Relaxed structures: Cu2ZnGeTe4

In Cu2ZnGeTe4, one Zn atom in 4 was replaced by Ga, Cd or In. All runs used one cell of 32 atoms, in which the atoms and the lattice relaxed.

Cu2ZnGeTe4 (I-4), relaxed in HSE06:
{"group": "I-4", "cell": {"a": 6.058, "c": 12.007}, "sites": [["Cu", "2a", 0, 0, 0], ["Cu", "2d", 0, 0.5, 0.75], ["Ge", "2c", 0, 0.5, 0.25], ["Te", "8g", 0.2442, 0.2457, 0.8753], ["Zn", "2b", 0, 0, 0.5]]}

Cu2ZnGeTe4 (I-4), relaxed in PBE0-1/3+SOC:
{"group": "I-4", "cell": {"a": 6.046, "c": 11.987}, "sites": [["Cu", "2a", 0, 0, 0], ["Cu", "2d", 0, 0.5, 0.75], ["Ge", "2c", 0, 0.5, 0.25], ["Te", "8g", 0.2451, 0.754, 0.125], ["Zn", "2b", 0, 0, 0.5]]}

Ga substituting for Zn in Cu2ZnGeTe4 (I-4), 1 in 4, relaxed in r2SCAN:
{"group": "I-4", "cell": {"a": 8.561, "c": 23.999}, "sites": [["Cu", "4e", 0, 0, 0.2511], ["Cu", "4f", 0, 0.5, 0.0013], ["Cu", "8g", 0.2483, 0.2516, 0.1254], ["Ga", "2a", 0, 0, 0], ["Ge", "8g", 0.247, 0.2516, 0.3741], ["Te", "8g", 0.0071, 0.7452, 0.4383], ["Te", "8g", 0.0075, 0.2454, 0.6879], ["Te", "8g", 0.0076, 0.2435, 0.1891], ["Te", "8g", 0.0084, 0.7425, 0.938], ["Zn", "2b", 0, 0, 0.5], ["Zn", "2c", 0, 0.5, 0.25], ["Zn", "2d", 0, 0.5, 0.75]]}

Ga substituting for Zn in Cu2ZnGeTe4 (I-4), 1 in 4, relaxed in PBEsol:
{"group": "I-4", "cell": {"a": 8.497, "c": 23.798}, "sites": [["Cu", "4e", 0, 0, 0.2511], ["Cu", "4f", 0, 0.5, 0.0013], ["Cu", "8g", 0.2481, 0.2516, 0.1253], ["Ga", "2a", 0, 0, 0], ["Ge", "8g", 0.247, 0.2516, 0.374], ["Te", "8g", 0.0088, 0.7446, 0.4385], ["Te", "8g", 0.0095, 0.2448, 0.6883], ["Te", "8g", 0.0096, 0.2428, 0.1895], ["Te", "8g", 0.0099, 0.7408, 0.9379], ["Zn", "2b", 0, 0, 0.5], ["Zn", "2c", 0, 0.5, 0.25], ["Zn", "2d", 0, 0.5, 0.75]]}

Cd substituting for Zn in Cu2ZnGeTe4 (I-4), 1 in 4, relaxed in r2SCAN:
{"group": "I-4", "cell": {"a": 8.562, "c": 24.088}, "sites": [["Cd", "2a", 0, 0, 0], ["Cu", "4e", 0, 0, 0.2477], ["Cu", "4f", 0, 0.5, 0.0007], ["Cu", "8g", 0.2456, 0.7526, 0.3735], ["Ge", "8g", 0.2476, 0.2476, 0.3739], ["Te", "8g", 0.0041, 0.2412, 0.69], ["Te", "8g", 0.0044, 0.2458, 0.1877], ["Te", "8g", 0.0044, 0.7447, 0.4382], ["Te", "8g", 0.0046, 0.7328, 0.9339], ["Zn", "2b", 0, 0, 0.5], ["Zn", "2c", 0, 0.5, 0.25], ["Zn", "2d", 0, 0.5, 0.75]]}

Cd substituting for Zn in Cu2ZnGeTe4 (I-4), 1 in 4, relaxed in PBEsol:
{"group": "I-4", "cell": {"a": 8.499, "c": 23.879}, "sites": [["Cd", "2a", 0, 0, 0], ["Cu", "4e", 0, 0, 0.2477], ["Cu", "4f", 0, 0.5, 0.0008], ["Cu", "8g", 0.2456, 0.7528, 0.3736], ["Ge", "8g", 0.2477, 0.248, 0.374], ["Te", "8g", 0.0066, 0.2407, 0.6903], ["Te", "8g", 0.0072, 0.744, 0.4386], ["Te", "8g", 0.0074, 0.2451, 0.1879], ["Te", "8g", 0.0077, 0.7321, 0.9344], ["Zn", "2b", 0, 0, 0.5], ["Zn", "2c", 0, 0.5, 0.25], ["Zn", "2d", 0, 0.5, 0.75]]}

Cd substituting for Zn in Cu2ZnGeTe4 (I-4), 1 in 4, relaxed in HSE06:
{"group": "I-4", "cell": {"a": 8.598, "c": 24.168}, "sites": [["Cd", "2a", 0, 0, 0], ["Cu", "4e", 0, 0, 0.2477], ["Cu", "4f", 0, 0.5, 0.0009], ["Cu", "8g", 0.2462, 0.7523, 0.3736], ["Ge", "8g", 0.2473, 0.7521, 0.6261], ["Te", "8g", 0.0002, 0.2467, 0.1872], ["Te", "8g", 0.0004, 0.7458, 0.4375], ["Te", "8g", 0.0007, 0.2421, 0.6895], ["Te", "8g", 0.0008, 0.7342, 0.9338], ["Zn", "2b", 0, 0, 0.5], ["Zn", "2c", 0, 0.5, 0.25], ["Zn", "2d", 0, 0.5, 0.75]]}

Cd substituting for Zn in Cu2ZnGeTe4 (I-4), 1 in 4, relaxed in PBE0-1/3+SOC:
{"group": "I-4", "cell": {"a": 8.58, "c": 24.134}, "sites": [["Cd", "2a", 0, 0, 0], ["Cu", "4e", 0, 0, 0.2477], ["Cu", "4f", 0, 0.5, 0.0009], ["Cu", "8g", 0.2463, 0.7522, 0.3736], ["Ge", "8g", 0.2472, 0.7522, 0.6261], ["Te", "8g", 0.0004, 0.265, 0.9337], ["Te", "8g", 0.0004, 0.7573, 0.6893], ["Te", "8g", 0.0008, 0.2536, 0.4374], ["Te", "8g", 0.0012, 0.7527, 0.187], ["Zn", "2b", 0, 0, 0.5], ["Zn", "2c", 0, 0.5, 0.25], ["Zn", "2d", 0, 0.5, 0.75]]}

In substituting for Zn in Cu2ZnGeTe4 (I-4), 1 in 4, relaxed in r2SCAN:
{"group": "I-4", "cell": {"a": 8.599, "c": 24.108}, "sites": [["Cu", "4e", 0, 0, 0.2488], ["Cu", "4f", 0, 0.5, 0.0017], ["Cu", "8g", 0.2444, 0.751, 0.3732], ["Ge", "8g", 0.2446, 0.2493, 0.3732], ["In", "2a", 0, 0, 0], ["Te", "8g", 0.0066, 0.2426, 0.6897], ["Te", "8g", 0.0072, 0.2452, 0.1886], ["Te", "8g", 0.0075, 0.7455, 0.4383], ["Te", "8g", 0.0086, 0.7314, 0.9341], ["Zn", "2b", 0, 0, 0.5], ["Zn", "2c", 0, 0.5, 0.25], ["Zn", "2d", 0, 0.5, 0.75]]}

In substituting for Zn in Cu2ZnGeTe4 (I-4), 1 in 4, relaxed in PBEsol:
{"group": "I-4", "cell": {"a": 8.533, "c": 23.897}, "sites": [["Cu", "4e", 0, 0, 0.2488], ["Cu", "4f", 0, 0.5, 0.0018], ["Cu", "8g", 0.2443, 0.7511, 0.3732], ["Ge", "8g", 0.2447, 0.2496, 0.3732], ["In", "2a", 0, 0, 0], ["Te", "8g", 0.0083, 0.242, 0.69], ["Te", "8g", 0.0091, 0.745, 0.4386], ["Te", "8g", 0.0093, 0.2445, 0.1889], ["Te", "8g", 0.0104, 0.7298, 0.934], ["Zn", "2b", 0, 0, 0.5], ["Zn", "2c", 0, 0.5, 0.25], ["Zn", "2d", 0, 0.5, 0.75]]}
